Relaxed structures: MgCd2Zn3O6

Shear strain was applied to MgCd2Zn3O6 between [100] and [010]. The strain is the decrease of the right angle between them, in hundredths of a radian. Indices refer to the conventional cell of the ordered crystal (C222). On the tetragonal axes of the simpler crystal in which Mg and Cd aren't told apart, [010] is of the type <110> and [100] is of the type <110>. Only the atoms relaxed in the strained cells.

MgCd2Zn3O6 (C222), +1.5% shear strain between [100] and [010], relaxed in PBE (VASP):
{"group": "P2", "cell": {"a": 4.8, "b": 4.796, "c": 7.528, "beta": 107.73}, "sites": [["Cd", "2e", 0.3362, 0.9974, 0.6697], ["Mg", "1a", 0, 0.9998, 0], ["O", "1b", 0, 0.7097, 0.5], ["O", "1d", 0.5, 0.2947, 0.5], ["O", "2e", 0.1577, 0.263, 0.8493], ["O", "2e", 0.3066, 0.7398, 0.1502], ["Zn", "1c", 0.5, 0.4988, 0], ["Zn", "2e", 0.1605, 0.4984, 0.3221]]}

MgCd2Zn3O6 (C222), +3% shear strain between [100] and [010], relaxed in PBE (VASP):
{"group": "P2", "cell": {"a": 4.801, "b": 4.796, "c": 7.495, "beta": 106.95}, "sites": [["Cd", "2e", 0.3375, 0.9948, 0.6697], ["Mg", "1a", 0, 0.9995, 0], ["O", "1b", 0, 0.7121, 0.5], ["O", "1d", 0.5, 0.297, 0.5], ["O", "2e", 0.1583, 0.2643, 0.8489], ["O", "2e", 0.3057, 0.7411, 0.1499], ["Zn", "1c", 0.5, 0.4976, 0], ["Zn", "2e", 0.1599, 0.4967, 0.3221]]}

MgCd2Zn3O6 (C222), +4.5% shear strain between [100] and [010], relaxed in PBE (VASP):
{"group": "P2", "cell": {"a": 4.801, "b": 4.796, "c": 7.461, "beta": 106.17}, "sites": [["Cd", "2e", 0.3388, 0.9923, 0.6696], ["Mg", "1a", 0, 0.9992, 0], ["O", "1b", 0, 0.7143, 0.5], ["O", "1d", 0.5, 0.2991, 0.5], ["O", "2e", 0.159, 0.2656, 0.8486], ["O", "2e", 0.3049, 0.7425, 0.1497], ["Zn", "1c", 0.5, 0.4965, 0], ["Zn", "2e", 0.1594, 0.4951, 0.3221]]}
